Orthorhombic Li5Ag3 from first principles

This crystal was built from Pd5Ag3 (Cmmm) by replacing Pd by Li.

Structure relaxed by r2SCAN in our DFT code. Relaxed separately: PBEsol (our DFT code) and the machine-learned potential PET-OMat-S.

Computing times, on virtual CPUs of a shared AMD EPYC server
Method | k-points | One run
r2SCAN (our DFT code) | 7×7×10 | 59 s on 1 CPU
PBEsol (our DFT code) | 7×7×10 | 32 s on 1 CPU
MVS (VASP) | 7×7×10 | not given
r2SCAN (our DFT code, second run) | 7×7×10 | 31 s on 1 CPU
PET-OMat-S | n/a | under 1 s on 1 CPU
One run is the wall time to compute the 8-atom cell from scratch, at fixed geometry with those k-points, plus any analysis of its bands, orbitals and charges, which differs between methods.

The cell's proportions changed by 32% as it relaxed. The density of states is a broadened average over interpolated bands, and can be 20% or more from the value at the Fermi level itself.

The crystal is orthorhombic (Cmmm). Its primitive cell in JSON:
{"lattice_angstrom": [[-3.3622, 0.0, 4.3644], [3.3622, 0.0, 4.3644], [0.0, 4.3639, 0.0]], "species": ["Li", "Li", "Li", "Li", "Li", "Ag", "Ag", "Ag"], "fractional": [[0.0, 0.0, 0.0], [0.0, 0.5, 0.0], [0.5, 0.0, 0.0], [0.7459, 0.2541, 0.5], [0.2541, 0.7459, 0.5], [0.5, 0.5, 0.0], [0.2528, 0.2528, 0.5], [0.7472, 0.7472, 0.5]]}

Formation energy (eV/atom): r2SCAN gives −0.137, PBEsol gives −0.160, PET-OMat-S gives −0.198
Volume per atom (Å³): r2SCAN gives 16.01, PBEsol gives 15.51, PET-OMat-S gives 16.43
Bulk modulus (GPa): PET-OMat-S gives 31
Density of states at E_F (states/eV per atom): r2SCAN gives 0.33, PBEsol gives 0.35
Highest phonon at Γ (cm⁻¹): r2SCAN gives 409, PBEsol gives 413, PET-OMat-S gives 387

It has no band gap in r2SCAN, and the states at the Fermi level are mainly Li s and Li p.

At 0 K, r2SCAN finds no imaginary vibration at the zone centre.